Relaxed structures: TiPtNiZn

One point defect at a time was put into TiPtNiZn: Zn vacancy; Ti-on-Zn antisite; Pt vacancy. The perfect cell has 32 atoms. Its lattice was held, and the atoms relaxed.

TiPtNiZn (I-4m2), relaxed in r2SCAN+SOC:
{"group": "I-4m2", "cell": {"a": 3.849, "c": 7.288}, "sites": [["Ni", "2c", 0, 0.5, 0.25], ["Pt", "2d", 0, 0.5, 0.75], ["Ti", "2a", 0, 0, 0], ["Zn", "2b", 0, 0, 0.5]]}

A neutral Zn vacancy in TiPtNiZn (I-4m2), 32-atom cell, relaxed in r2SCAN:
{"group": "I-4m2", "cell": {"a": 7.698, "c": 14.595}, "sites": [["Ni", "8i", 0, 0.2486, 0.3723], ["Ni", "8i", 0, 0.2516, 0.8757], ["Pt", "8i", 0, 0.2442, 0.626], ["Pt", "8i", 0, 0.2518, 0.1226], ["Ti", "2c", 0, 0.5, 0.25], ["Ti", "2d", 0, 0.5, 0.75], ["Ti", "4e", 0, 0, 0.2465], ["Ti", "8g", 0.2378, 0.2378, 0.5], ["Zn", "2a", 0, 0, 0], ["Zn", "4f", 0, 0.5, 0.5021], ["Zn", "8h", 0.2492, 0.2508, 0.25]]}

A neutral Zn vacancy in TiPtNiZn (I-4m2), 32-atom cell, relaxed in PBEsol:
{"group": "I-4m2", "cell": {"a": 7.638, "c": 14.6}, "sites": [["Ni", "8i", 0, 0.2488, 0.3724], ["Ni", "8i", 0, 0.2516, 0.8758], ["Pt", "8i", 0, 0.2439, 0.6259], ["Pt", "8i", 0, 0.2516, 0.1227], ["Ti", "2c", 0, 0.5, 0.25], ["Ti", "2d", 0, 0.5, 0.75], ["Ti", "4e", 0, 0, 0.2466], ["Ti", "8g", 0.2376, 0.2376, 0.5], ["Zn", "2a", 0, 0, 0], ["Zn", "4f", 0, 0.5, 0.5021], ["Zn", "8h", 0.2493, 0.2507, 0.25]]}

A neutral Zn vacancy in TiPtNiZn (I-4m2), 32-atom cell, relaxed in r2SCAN+SOC:
{"group": "I-4m2", "cell": {"a": 7.698, "c": 14.576}, "sites": [["Ni", "8i", 0, 0.2484, 0.3723], ["Ni", "8i", 0, 0.2515, 0.8758], ["Pt", "8i", 0, 0.2443, 0.6262], ["Pt", "8i", 0, 0.2518, 0.1226], ["Ti", "2c", 0, 0.5, 0.25], ["Ti", "2d", 0, 0.5, 0.75], ["Ti", "4e", 0, 0, 0.2465], ["Ti", "8g", 0.2378, 0.2378, 0.5], ["Zn", "2a", 0, 0, 0], ["Zn", "4f", 0, 0.5, 0.5021], ["Zn", "8h", 0.2492, 0.2508, 0.25]]}

A neutral Ti-on-Zn antisite in TiPtNiZn (I-4m2), 32-atom cell, relaxed in r2SCAN:
{"group": "I-4m2", "cell": {"a": 7.698, "c": 14.595}, "sites": [["Ni", "8i", 0, 0.2501, 0.372], ["Ni", "8i", 0, 0.2512, 0.8726], ["Pt", "8i", 0, 0.249, 0.1259], ["Pt", "8i", 0, 0.2492, 0.6254], ["Ti", "2b", 0, 0, 0.5], ["Ti", "2c", 0, 0.5, 0.25], ["Ti", "2d", 0, 0.5, 0.75], ["Ti", "4e", 0, 0, 0.2504], ["Ti", "8g", 0.2485, 0.2485, 0], ["Zn", "2a", 0, 0, 0], ["Zn", "4f", 0, 0.5, 0.0008], ["Zn", "8h", 0.2498, 0.2502, 0.75]]}

A neutral Ti-on-Zn antisite in TiPtNiZn (I-4m2), 32-atom cell, relaxed in PBEsol:
{"group": "I-4m2", "cell": {"a": 7.638, "c": 14.6}, "sites": [["Ni", "8i", 0, 0.2502, 0.3722], ["Ni", "8i", 0, 0.2513, 0.8727], ["Pt", "8i", 0, 0.249, 0.6254], ["Pt", "8i", 0, 0.2491, 0.1258], ["Ti", "2b", 0, 0, 0.5], ["Ti", "2c", 0, 0.5, 0.25], ["Ti", "2d", 0, 0.5, 0.75], ["Ti", "4e", 0, 0, 0.2504], ["Ti", "8g", 0.2489, 0.2489, 0], ["Zn", "2a", 0, 0, 0], ["Zn", "4f", 0, 0.5, 0.0007], ["Zn", "8h", 0.2499, 0.2501, 0.75]]}

A neutral Ti-on-Zn antisite in TiPtNiZn (I-4m2), 32-atom cell, relaxed in r2SCAN+SOC:
{"group": "I-4m2", "cell": {"a": 7.698, "c": 14.576}, "sites": [["Ni", "8i", 0, 0.2502, 0.3721], ["Ni", "8i", 0, 0.2513, 0.8726], ["Pt", "8i", 0, 0.2489, 0.126], ["Pt", "8i", 0, 0.2492, 0.6253], ["Ti", "2b", 0, 0, 0.5], ["Ti", "2c", 0, 0.5, 0.25], ["Ti", "2d", 0, 0.5, 0.75], ["Ti", "4e", 0, 0, 0.2505], ["Ti", "8g", 0.2482, 0.2482, 0], ["Zn", "2a", 0, 0, 0], ["Zn", "4f", 0, 0.5, 0.0009], ["Zn", "8h", 0.2497, 0.2503, 0.75]]}

A neutral Pt vacancy in TiPtNiZn (I-4m2), 32-atom cell, relaxed in r2SCAN:
{"group": "I-4m2", "cell": {"a": 7.698, "c": 14.595}, "sites": [["Ni", "2a", 0, 0, 0], ["Ni", "2b", 0, 0, 0.5], ["Ni", "4f", 0, 0.5, 0.5078], ["Ni", "8h", 0.2463, 0.2537, 0.25], ["Pt", "2c", 0, 0.5, 0.25], ["Pt", "4e", 0, 0, 0.2513], ["Pt", "8g", 0.2496, 0.2496, 0], ["Ti", "8i", 0, 0.2501, 0.3757], ["Ti", "8i", 0, 0.2524, 0.8695], ["Zn", "8i", 0, 0.2499, 0.1235], ["Zn", "8i", 0, 0.2578, 0.6313]]}

A neutral Pt vacancy in TiPtNiZn (I-4m2), 32-atom cell, relaxed in PBEsol:
{"group": "I-4m2", "cell": {"a": 7.638, "c": 14.6}, "sites": [["Ni", "2a", 0, 0, 0], ["Ni", "2b", 0, 0, 0.5], ["Ni", "4f", 0, 0.5, 0.5073], ["Ni", "8h", 0.2465, 0.2535, 0.25], ["Pt", "2c", 0, 0.5, 0.25], ["Pt", "4e", 0, 0, 0.2511], ["Pt", "8g", 0.2497, 0.2497, 0], ["Ti", "8i", 0, 0.2499, 0.3757], ["Ti", "8i", 0, 0.2521, 0.8698], ["Zn", "8i", 0, 0.25, 0.1236], ["Zn", "8i", 0, 0.2577, 0.6311]]}

A neutral Pt vacancy in TiPtNiZn (I-4m2), 32-atom cell, relaxed in r2SCAN+SOC:
{"group": "I-4m2", "cell": {"a": 7.698, "c": 14.576}, "sites": [["Ni", "2a", 0, 0, 0], ["Ni", "2b", 0, 0, 0.5], ["Ni", "4f", 0, 0.5, 0.5077], ["Ni", "8h", 0.2462, 0.2538, 0.25], ["Pt", "2c", 0, 0.5, 0.25], ["Pt", "4e", 0, 0, 0.2513], ["Pt", "8g", 0.2496, 0.2496, 0], ["Ti", "8i", 0, 0.2502, 0.3757], ["Ti", "8i", 0, 0.2524, 0.8696], ["Zn", "8i", 0, 0.2499, 0.1235], ["Zn", "8i", 0, 0.2576, 0.6312]]}
